Relaxed structures: SiC

In SiC, every C atom was replaced by Ge or Sn. Each began in the structure of SiC, and the atoms and the lattice relaxed within its symmetry.

SiGe (P63mc), relaxed in SCAN+rVV10 (VASP):
{"group": "P6_3mc", "cell": {"a": 3.898, "c": 25.521}, "sites": [["Ge", "2a", 0, 0, 0.0938], ["Ge", "2b", "1/3", "2/3", 0.2183], ["Ge", "2b", "1/3", "2/3", 0.4691], ["Ge", "2b", "1/3", "2/3", 0.8442], ["Si", "2a", 0, 0, 0.0003], ["Si", "2b", "1/3", "2/3", 0.1249], ["Si", "2b", "1/3", "2/3", 0.3756], ["Si", "2b", "1/3", "2/3", 0.7498]]}

SiSn (P63mc), relaxed in SCAN+rVV10 (VASP):
{"group": "P6_3mc", "cell": {"a": 4.234, "c": 27.665}, "sites": [["Si", "2a", 0, 0, 0.0002], ["Si", "2b", "1/3", "2/3", 0.1251], ["Si", "2b", "1/3", "2/3", 0.3754], ["Si", "2b", "1/3", "2/3", 0.7499], ["Sn", "2a", 0, 0, 0.0939], ["Sn", "2b", "1/3", "2/3", 0.2186], ["Sn", "2b", "1/3", "2/3", 0.469], ["Sn", "2b", "1/3", "2/3", 0.8441]]}
